Relaxed structures: RuAl5

In RuAl5, every Ru atom was replaced by Cu, Mo or Rh. Each began in the structure of RuAl5, and the atoms and the lattice relaxed within its symmetry.

RuAl5 (P-62m), relaxed in PBEsol (our DFT code):
{"group": "P-62m", "cell": {"a": 4.753, "c": 4.499}, "sites": [["Al", "2c", "1/3", "2/3", 0], ["Al", "3g", 0, 0.318, 0.5], ["Ru", "1a", 0, 0, 0]]}

RuAl5 (P-62m), relaxed in LDA (GPAW):
{"group": "P-62m", "cell": {"a": 4.718, "c": 4.469}, "sites": [["Al", "2c", "1/3", "2/3", 0], ["Al", "3g", 0, 0.3181, 0.5], ["Ru", "1a", 0, 0, 0]]}

RuAl5 (P-62m), relaxed in MS1 (VASP):
{"group": "P-62m", "cell": {"a": 4.76, "c": 4.526}, "sites": [["Al", "2c", "1/3", "2/3", 0], ["Al", "3g", 0, 0.3188, 0.5], ["Ru", "1a", 0, 0, 0]]}

RuAl5 (P-62m), relaxed in r2SCAN+rVV10 (VASP):
{"group": "P-62m", "cell": {"a": 4.74, "c": 4.484}, "sites": [["Al", "2c", "1/3", "2/3", 0], ["Al", "3g", 0, 0.319, 0.5], ["Ru", "1a", 0, 0, 0]]}

RuAl5 (P-62m), relaxed in HSE06 (our DFT code):
{"group": "P-62m", "cell": {"a": 4.748, "c": 4.503}, "sites": [["Al", "2c", "1/3", "2/3", 0], ["Al", "3g", 0, 0.3168, 0.5], ["Ru", "1a", 0, 0, 0]]}

RuAl5 (P-62m), relaxed in HISS (our DFT code):
{"group": "P-62m", "cell": {"a": 4.728, "c": 4.486}, "sites": [["Al", "2c", "1/3", "2/3", 0], ["Al", "3g", 0, 0.3163, 0.5], ["Ru", "1a", 0, 0, 0]]}

RuAl5 (P-62m), relaxed in optB88-vdW (CP2K):
{"group": "P-62m", "cell": {"a": 4.79, "c": 4.561}, "sites": [["Al", "2c", "1/3", "2/3", 0], ["Al", "3g", 0, 0.3178, 0.5], ["Ru", "1a", 0, 0, 0]]}

CuAl5 (P-62m), unstable to distortion according to a learned potential, relaxed in r2SCAN (our DFT code) (doubtful: the k-mesh, or the interpolation on it, may be too coarse):
{"group": "P-62m", "cell": {"a": 4.779, "c": 4.603}, "sites": [["Al", "2c", "1/3", "2/3", 0], ["Al", "3g", 0, 0.3264, 0.5], ["Cu", "1a", 0, 0, 0]]}

CuAl5 (P-62m), unstable to distortion according to a learned potential, relaxed in PBEsol (our DFT code) (doubtful: the k-mesh, or the interpolation on it, may be too coarse):
{"group": "P-62m", "cell": {"a": 4.79, "c": 4.622}, "sites": [["Al", "2c", "1/3", "2/3", 0], ["Al", "3g", 0, 0.326, 0.5], ["Cu", "1a", 0, 0, 0]]}

CuAl5 (P-62m), unstable to distortion according to a learned potential, relaxed in LDA (GPAW) (doubtful: the k-mesh, or the interpolation on it, may be too coarse):
{"group": "P-62m", "cell": {"a": 4.753, "c": 4.58}, "sites": [["Al", "2c", "1/3", "2/3", 0], ["Al", "3g", 0, 0.3257, 0.5], ["Cu", "1a", 0, 0, 0]]}

CuAl5 (P-62m), unstable to distortion according to a learned potential, relaxed in MS1 (VASP) (doubtful: the k-mesh, or the interpolation on it, may be too coarse):
{"group": "P-62m", "cell": {"a": 4.796, "c": 4.658}, "sites": [["Al", "2c", "1/3", "2/3", 0], ["Al", "3g", 0, 0.3247, 0.5], ["Cu", "1a", 0, 0, 0]]}

CuAl5 (P-62m), unstable to distortion according to a learned potential, relaxed in r2SCAN+rVV10 (VASP) (doubtful: the k-mesh, or the interpolation on it, may be too coarse):
{"group": "P-62m", "cell": {"a": 4.768, "c": 4.591}, "sites": [["Al", "2c", "1/3", "2/3", 0], ["Al", "3g", 0, 0.3264, 0.5], ["Cu", "1a", 0, 0, 0]]}

CuAl5 (P-62m), unstable to distortion according to a learned potential, relaxed in HSE06 (our DFT code) (doubtful: differences from other cells or methods may come from unequal k-meshes, smearings or other settings):
{"group": "P-62m", "cell": {"a": 4.86, "c": 4.578}, "sites": [["Al", "2c", "1/3", "2/3", 0], ["Al", "3g", 0, 0.3261, 0.5], ["Cu", "1a", 0, 0, 0]]}

CuAl5 (P-62m), unstable to distortion according to a learned potential, relaxed in HISS (our DFT code) (doubtful: differences from other cells or methods may come from unequal k-meshes, smearings or other settings):
{"group": "P-62m", "cell": {"a": 4.843, "c": 4.565}, "sites": [["Al", "2c", "1/3", "2/3", 0], ["Al", "3g", 0, 0.3262, 0.5], ["Cu", "1a", 0, 0, 0]]}

CuAl5 (P-62m), unstable to distortion according to a learned potential, relaxed in optB88-vdW (CP2K) (doubtful: the k-mesh, or the interpolation on it, may be too coarse):
{"group": "P-62m", "cell": {"a": 4.821, "c": 4.769}, "sites": [["Al", "2c", "1/3", "2/3", 0], ["Al", "3g", 0, 0.327, 0.5], ["Cu", "1a", 0, 0, 0]]}

MoAl5 (P-62m), relaxed in PBEsol (our DFT code):
{"group": "P-62m", "cell": {"a": 4.774, "c": 4.653}, "sites": [["Al", "2c", "1/3", "2/3", 0], ["Al", "3g", 0, 0.3213, 0.5], ["Mo", "1a", 0, 0, 0]]}

MoAl5 (P-62m), relaxed in LDA (GPAW):
{"group": "P-62m", "cell": {"a": 4.741, "c": 4.62}, "sites": [["Al", "2c", "1/3", "2/3", 0], ["Al", "3g", 0, 0.321, 0.5], ["Mo", "1a", 0, 0, 0]]}

MoAl5 (P-62m), relaxed in MS1 (VASP):
{"group": "P-62m", "cell": {"a": 4.781, "c": 4.691}, "sites": [["Al", "2c", "1/3", "2/3", 0], ["Al", "3g", 0, 0.323, 0.5], ["Mo", "1a", 0, 0, 0]]}

MoAl5 (P-62m), relaxed in r2SCAN+rVV10 (VASP):
{"group": "P-62m", "cell": {"a": 4.764, "c": 4.636}, "sites": [["Al", "2c", "1/3", "2/3", 0], ["Al", "3g", 0, 0.3233, 0.5], ["Mo", "1a", 0, 0, 0]]}

MoAl5 (P-62m), relaxed in HSE06 (our DFT code):
{"group": "P-62m", "cell": {"a": 4.785, "c": 4.64}, "sites": [["Al", "2c", "1/3", "2/3", 0], ["Al", "3g", 0, 0.3193, 0.5], ["Mo", "1a", 0, 0, 0]]}

MoAl5 (P-62m), relaxed in HISS (our DFT code):
{"group": "P-62m", "cell": {"a": 4.77, "c": 4.624}, "sites": [["Al", "2c", "1/3", "2/3", 0], ["Al", "3g", 0, 0.3195, 0.5], ["Mo", "1a", 0, 0, 0]]}

MoAl5 (P-62m), relaxed in optB88-vdW (CP2K):
{"group": "P-62m", "cell": {"a": 4.798, "c": 4.753}, "sites": [["Al", "2c", "1/3", "2/3", 0], ["Al", "3g", 0, 0.3206, 0.5], ["Mo", "1a", 0, 0, 0]]}

RhAl5 (P-62m), relaxed in r2SCAN (our DFT code):
{"group": "P-62m", "cell": {"a": 4.803, "c": 4.469}, "sites": [["Al", "2c", "1/3", "2/3", 0], ["Al", "3g", 0, 0.3216, 0.5], ["Rh", "1a", 0, 0, 0]]}

RhAl5 (P-62m), relaxed in PBEsol (our DFT code):
{"group": "P-62m", "cell": {"a": 4.814, "c": 4.474}, "sites": [["Al", "2c", "1/3", "2/3", 0], ["Al", "3g", 0, 0.3207, 0.5], ["Rh", "1a", 0, 0, 0]]}

RhAl5 (P-62m), relaxed in LDA (GPAW):
{"group": "P-62m", "cell": {"a": 4.778, "c": 4.45}, "sites": [["Al", "2c", "1/3", "2/3", 0], ["Al", "3g", 0, 0.3212, 0.5], ["Rh", "1a", 0, 0, 0]]}

RhAl5 (P-62m), relaxed in MS1 (VASP):
{"group": "P-62m", "cell": {"a": 4.823, "c": 4.501}, "sites": [["Al", "2c", "1/3", "2/3", 0], ["Al", "3g", 0, 0.3206, 0.5], ["Rh", "1a", 0, 0, 0]]}

RhAl5 (P-62m), relaxed in r2SCAN+rVV10 (VASP):
{"group": "P-62m", "cell": {"a": 4.793, "c": 4.462}, "sites": [["Al", "2c", "1/3", "2/3", 0], ["Al", "3g", 0, 0.3218, 0.5], ["Rh", "1a", 0, 0, 0]]}

RhAl5 (P-62m), relaxed in HSE06 (our DFT code):
{"group": "P-62m", "cell": {"a": 4.806, "c": 4.491}, "sites": [["Al", "2c", "1/3", "2/3", 0], ["Al", "3g", 0, 0.3218, 0.5], ["Rh", "1a", 0, 0, 0]]}

RhAl5 (P-62m), relaxed in HISS (our DFT code):
{"group": "P-62m", "cell": {"a": 4.788, "c": 4.476}, "sites": [["Al", "2c", "1/3", "2/3", 0], ["Al", "3g", 0, 0.3217, 0.5], ["Rh", "1a", 0, 0, 0]]}

RhAl5 (P-62m), relaxed in optB88-vdW (CP2K):
{"group": "P-62m", "cell": {"a": 4.855, "c": 4.531}, "sites": [["Al", "2c", "1/3", "2/3", 0], ["Al", "3g", 0, 0.3212, 0.5], ["Rh", "1a", 0, 0, 0]]}
